Crystal record: ZrTi2MoGe8 (C222)

This crystal was derived from TiGe2 (Fddd) by making a 1 + 1 superlattice of Ti and Zr (100) planes, then replacing 50% of the Zr by Mo in an ordered pattern.

r2SCAN: meta-GGA DFT (VASP), gave the structure
PBEsol: plane-wave DFT (GPAW), relaxed for itself
PET-OMAD-S: machine-learned potential, relaxed for itself
vdW-DF3-opt1: plane-wave DFT (Quantum ESPRESSO), relaxed for itself

Computing times, on virtual CPUs of a shared AMD EPYC server
Method | k-points | One run
r2SCAN (VASP) | 6×5×5 | not given
r2SCAN (GPAW) | 6×5×5 | 15 min on 8 CPUs
PBEsol (GPAW) | 6×5×5 | 2.3 min on 4 CPUs
vdW-DF3-opt1 (Quantum ESPRESSO) | 6×5×5 | not given
PET-OMAD-S | n/a | under 1 s on 1 CPU
One run is the wall time to compute the 12-atom cell from scratch, at fixed geometry with those k-points, plus any analysis of its bands, orbitals and charges, which differs between methods.

vdW-DF3-opt1 is a nonlocal van der Waals functional of the third generation, whose exchange and kernel were fitted together to molecular dimers. The density of states is a broadened average over interpolated bands, and can be 20% or more from the value at the Fermi level itself.

The crystal is orthorhombic (C222). Its primitive cell in POSCAR format:
ZrTi2MoGe8
1.0
0 0 5.0477
-0.1266 6.2092 0
-6.2104 -0.0187 0
Mo Zr Ti Ge
1 1 2 8
Direct
0.25 0 0.5
0.75 0.5 0
0.5034 0 0
0.9966 0.5 0.5
0.25 0.6715 0.8285
0.75 0.1618 0.3382
0.4945 0.3337 0.6556
0.0055 0.8444 0.1663
0.25 0.3285 0.1715
0.75 0.8382 0.6618
0.4945 0.6663 0.3444
0.0055 0.1556 0.8337

Method | Formation energy (eV/atom) | Volume per atom (Å³) | Bulk modulus (GPa) | Density of states within 0.4 eV of E_F (states/eV per atom)
r2SCAN | −0.334 | 16.22 | n/a | 0.39
PBEsol | −0.469 | 15.87 | n/a | 0.41
PET-OMAD-S | −0.476 | 15.85 | 127 | n/a
vdW-DF3-opt1 | −0.408 | 16.06 | n/a | 0.41

It has no band gap in r2SCAN.

At 0 K, PET-OMAD-S finds no imaginary vibration in a supercell of 24 atoms. Its r2SCAN energy of mixing from ZrTiGe4 and TiMoGe4 in the F222 structure is −5 meV/atom.